Relaxed structures: MnFe2PdNi2

Hydrostatic pressure was applied to MnFe2PdNi2. The atoms and the lattice relaxed at each pressure.

MnFe2PdNi2 (Pmmm), at 1.5 GPa, spin-polarized, relaxed in PBEsol (VASP):
{"group": "Pmmm", "cell": {"a": 2.559, "b": 3.547, "c": 7.629}, "sites": [["Fe", "2q", 0, 0, 0.1829], ["Mn", "1c", 0, 0, 0.5], ["Ni", "2t", 0.5, 0.5, 0.338], ["Pd", "1f", 0.5, 0.5, 0]]}

MnFe2PdNi2 (Pmmm), at 3 GPa, spin-polarized, relaxed in PBEsol (VASP):
{"group": "Pmmm", "cell": {"a": 2.552, "b": 3.54, "c": 7.608}, "sites": [["Fe", "2q", 0, 0, 0.183], ["Mn", "1c", 0, 0, 0.5], ["Ni", "2t", 0.5, 0.5, 0.3381], ["Pd", "1f", 0.5, 0.5, 0]]}

MnFe2PdNi2 (Pmmm), at 4.5 GPa, spin-polarized, relaxed in PBEsol (VASP):
{"group": "Pmmm", "cell": {"a": 2.546, "b": 3.534, "c": 7.587}, "sites": [["Fe", "2q", 0, 0, 0.1831], ["Mn", "1c", 0, 0, 0.5], ["Ni", "2t", 0.5, 0.5, 0.3382], ["Pd", "1f", 0.5, 0.5, 0]]}
